Crystal record: Ba2Ca2Ag3AuBi4 (Cm)

Ba2Ca2Ag3AuBi4 was derived from BaCaAu2Sb2 (P-3m1) by replacing Sb by Bi, then replacing 75% of the Au by Ag in an ordered pattern.

Our DFT code relaxed the cell in PBEsol, with our DFT code's soft PAW datasets, plane waves to 420 eV, Gaussian smearing of 0.1 eV. That geometry also served for the hybrid HSE06 (our DFT code). A copy was also relaxed with the machine-learned potential PET-OMat-S.

Computing times, on virtual CPUs of a shared AMD EPYC server
Method | k-points | One run
PBEsol (our DFT code) | 7×7×7 | 4.6 min on 2 CPUs
r2SCAN (VASP) | 7×7×7 | not given
HSE06 (our DFT code) | 7×7×7 | 3.2 min on 16 CPUs
PET-OMat-S | n/a | under 1 s on 1 CPU
One run is the wall time to compute the 12-atom cell from scratch, at fixed geometry with those k-points, plus any analysis of its bands, orbitals and charges, which differs between methods.

HSE06 tends to make a metal's bands too wide and its moments too large, so a GGA is often nearer to measurement. The density of states is a broadened average over interpolated bands, and can be 20% or more from the value at the Fermi level itself.

The crystal is monoclinic (Cm). Its primitive cell in fractional coordinates:
a, b, c = 4.821, 8.425, 9.793 Å; α, β, γ = 116.5°, 104.25°, 90°
Ca 0.7542 0.7256 0.5085
Ca 0.2441 0.2728 0.4883
Bi 0.6317 0.9614 0.2633
Bi 0.1289 0.4759 0.2578
Bi 0.3667 0.0345 0.7333
Bi 0.8717 0.5269 0.7433
Ba 0.0014 0.0043 0.0029
Ba 0.4988 0.4951 0.9975
Ag 0.8169 0.1426 0.6339
Ag 0.3597 0.692 0.7194
Ag 0.1842 0.8604 0.3684
Au 0.6417 0.3084 0.2834

At 0 K, PET-OMat-S finds no imaginary vibration in a supercell of 48 atoms. Its PBEsol energy of mixing from BaCaAu2Bi2 and BaCaAg2Bi2 in the P-3m1 structure is −3 meV/atom.

Property | Method and value
Formation energy (eV/atom) | PBEsol gives −0.665, PET-OMat-S gives −0.624
Volume per atom (Å³) | PBEsol gives 28.52, PET-OMat-S gives 30.57
Bulk modulus (GPa) | PET-OMat-S gives 35
Density of states within 0.4 eV of E_F (states/eV per atom) | PBEsol gives 0.13, HSE06 gives 0.05

It has no band gap in PBEsol. It has none in HSE06 either.